Relaxed structures: HfLiGa

Films of HfLiGa with (11-20) faces were cut to different thicknesses. Each has the bulk's composition, and bare surfaces. The in-plane lattice was held at the bulk's, and all atoms relaxed.

The (11-20) surface of HfLiGa (P-6m2), 4.4 Å film, relaxed in PBE (GPAW):
6
Lattice="3.0923 0 0 0 7.623 0 0 0 15.1981" pbc="T T F"
Li 1.546 1.689 5.621
Ga 1.546 5.883 6.195
Hf 0 3.863 7.459
Hf 0 0.051 7.739
Ga 1.546 2.071 9.003
Li 1.546 5.501 9.577

The (11-20) surface of HfLiGa (P-6m2), 6.6 Å film, relaxed in PBE (GPAW):
9
Lattice="3.0923 0 0 0 7.623 0 0 0 17.3963" pbc="T T F"
Li 1.546 1.24 6.104
Ga 1.546 6.293 6.566
Hf 0 3.903 6.675
Hf 0 0.034 8.698
Ga 1.546 2.495 8.698
Li 1.546 5.091 8.698
Hf 0 3.903 10.721
Ga 1.546 6.293 10.83
Li 1.546 1.24 11.292

The (11-20) surface of HfLiGa (P-6m2), 8.8 Å film, relaxed in PBE (GPAW):
12
Lattice="3.0923 0 0 0 7.623 0 0 0 19.5944" pbc="T T F"
Li 1.546 1.217 5.944
Hf 0 3.863 6.635
Ga 1.546 6.239 6.562
Hf 0 0.064 8.56
Ga 1.546 2.585 8.715
Li 1.546 5.09 8.797
Li 1.546 1.279 10.798
Ga 1.546 6.396 10.879
Hf 0 3.876 11.034
Hf 0 0.051 12.959
Ga 1.546 2.427 13.033
Li 1.546 5.028 13.65

The (11-20) surface of HfLiGa (P-6m2), 11.0 Å film, relaxed in PBE (GPAW):
15
Lattice="3.0923 0 0 0 7.623 0 0 0 21.7925" pbc="T T F"
Li 1.546 1.222 5.955
Ga 1.546 6.242 6.558
Hf 0 3.867 6.664
Hf 0 0.065 8.558
Ga 1.546 2.541 8.716
Li 1.546 5.112 8.792
Li 1.546 1.245 10.896
Hf 0 3.797 10.896
Ga 1.546 6.408 10.896
Li 1.546 5.112 13.001
Ga 1.546 2.541 13.076
Hf 0 0.065 13.234
Hf 0 3.867 15.128
Ga 1.546 6.242 15.235
Li 1.546 1.222 15.838
